Relaxed structures: Ta2W2CN3

One point defect at a time was put into Ta2W2CN3: C vacancy; N vacancy (next to 4 Ta and 2 W); W-on-Ta antisite. The perfect cell has 32 atoms. Its lattice was held, and the atoms relaxed.

A neutral C vacancy in Ta2W2CN3 (Cmm2), 32-atom cell, relaxed in LDA:
{"group": "Fmm2", "cell": {"a": 11.29, "b": 11.593, "c": 10.004}, "sites": [["C", "4a", 0, 0, 0.3378], ["C", "8b", 0.25, 0.25, 0.3371], ["N", "8c", 0, 0.1253, 0.5812], ["N", "8c", 0, 0.1262, 0.0811], ["N", "8c", 0, 0.2495, 0.8347], ["N", "8d", 0.248, 0, 0.8361], ["N", "16e", 0.2488, 0.1251, 0.5806], ["Ta", "16e", 0.1241, 0.125, 0.7497], ["Ta", "16e", 0.1257, 0.125, 0.2499], ["W", "8d", 0.1211, 0, 0.0002], ["W", "8d", 0.1254, 0, 0.5004], ["W", "16e", 0.1252, 0.2498, 0.9989]]}

A neutral N vacancy (next to 4 Ta and 2 W) in Ta2W2CN3 (Cmm2), 32-atom cell, relaxed in LDA:
{"group": "Fmm2", "cell": {"a": 11.29, "b": 11.593, "c": 10.004}, "sites": [["C", "8c", 0, 0.2482, 0.5871], ["C", "8d", 0.2482, 0, 0.589], ["N", "4a", 0, 0, 0.0847], ["N", "8b", 0.25, 0.25, 0.0863], ["N", "8c", 0, 0.1245, 0.8326], ["N", "8c", 0, 0.1245, 0.3293], ["N", "16e", 0.2488, 0.1265, 0.3309], ["Ta", "16e", 0.124, 0.1238, 0.4977], ["Ta", "16e", 0.1257, 0.1254, 0.0008], ["W", "8d", 0.1227, 0, 0.7534], ["W", "8d", 0.1255, 0, 0.2489], ["W", "16e", 0.1244, 0.2491, 0.7484]]}

A neutral W-on-Ta antisite in Ta2W2CN3 (Cmm2), 32-atom cell, relaxed in LDA:
32
Lattice="0 5.6448 -5.0022 0 -5.6448 -5.0022 -5.7965 0 5.0022" pbc="T T T"
N -1.445 -0.003 -6.687
W -4.347 -1.411 -4.999
Ta -1.458 -1.412 -5.002
Ta -1.449 1.411 -5.003
Ta -1.44 4.235 -5.002
N -2.904 -2.816 -4.161
N -5.791 -0.007 -4.161
N -0.001 0 -4.159
N -2.898 2.822 -4.159
C 0 -2.821 -4.128
C -2.912 -0.014 -4.136
W -2.903 -4.236 -2.508
W -5.792 -1.413 -2.513
W -2.902 -1.409 -2.513
W -5.792 1.414 -2.508
W -2.904 1.406 -2.511
W -2.906 4.238 -2.5
N -4.343 -2.823 -1.684
N -1.453 -2.819 -1.685
N -4.352 0.001 -1.684
N -1.443 -0.004 -1.687
N -4.34 2.83 -1.677
N -1.455 2.826 -1.687
Ta -4.349 -4.236 -0.001
Ta -4.347 -1.411 0
Ta -4.346 1.414 -0.001
Ta -1.449 1.411 -0.002
C -2.898 -0.001 0.874
C -5.783 2.837 0.866
W -5.789 -1.415 2.502
W -5.791 1.416 2.492
N -4.355 -0.008 3.325
